Computed properties of CdMg2SeTe2 (C222)

CdMg2SeTe2 was derived from CdZn2STe2 (C222; itself made from ZnTe by substitution) by replacing Zn by Mg, then replacing S by Se.

Method
r2SCAN: meta-GGA DFT (our DFT code), gave the structure
HSE06: hybrid DFT (our DFT code), relaxed for itself
PBEsol: plane-wave DFT (our DFT code), relaxed for itself

Computing times, on virtual CPUs of a shared AMD EPYC server
Method | k-points | One run
r2SCAN (our DFT code) | 10×10×4 | 3.3 min on 1 CPU
r2SCAN (VASP) | 10×10×4 | not given
PBEsol (our DFT code) | 10×10×4 | 92 s on 1 CPU
r2SCAN (our DFT code, second run) | 10×10×4 | 1.9 min on 1 CPU
DD-r2SCANH (VASP) | 6×6×2 | not given
HSE06 (our DFT code) | 10×10×4 | 2.5 min on 8 CPUs
One run is the wall time to compute the 6-atom cell from scratch, at fixed geometry with those k-points, plus any analysis of its bands, orbitals and charges, which differs between methods. One run of DD-r2SCANH (VASP) leaves out the run for its permittivity.

Spin-orbit coupling is left out of the properties listed below, though the crystal holds Te.

Structure
data_CdMg2SeTe2
_symmetry_space_group_name_H-M 'C222'
_symmetry_Int_Tables_number 21
_cell_length_a 4.443
_cell_length_b 7.427
_cell_length_c 10.28
_cell_angle_alpha 90
_cell_angle_beta 90
_cell_angle_gamma 90
loop_
_atom_site_label
_atom_site_fract_x
_atom_site_fract_y
_atom_site_fract_z
Se1 0 0.5 0.5
Mg1 0.25 0.25 0.6523
Cd1 0 0.5 0
Te1 0.25 0.25 0.1789

Properties
Property | Method and value
Band gap (eV) | r2SCAN gives 1.41, HSE06 gives 1.58, PBEsol gives 0.81
Formation energy (eV/atom) | r2SCAN gives −0.897, HSE06 gives −0.881, PBEsol gives −0.710
Volume per atom (Å³) | r2SCAN gives 28.26, HSE06 gives 28.14, PBEsol gives 27.61
Harmonic-mean electron mass (m_e) | r2SCAN gives 0.144, HSE06 gives 0.137, PBEsol gives 0.106

In r2SCAN the gap is nearly direct; the valence edge is mainly Te p. The hybrid DD-r2SCANH in the program VASP disagrees on the band gap, giving 2.05 eV. Local-orbital vdW-DF in the program SIESTA disagrees on the volume per atom, giving 30.55 Å³. MN15-L in the program VASP has no result, as it failed a test of convergence.

Stability
At 0 K, r2SCAN finds no imaginary vibration at the zone centre, though PBEsol finds it unstable against strain.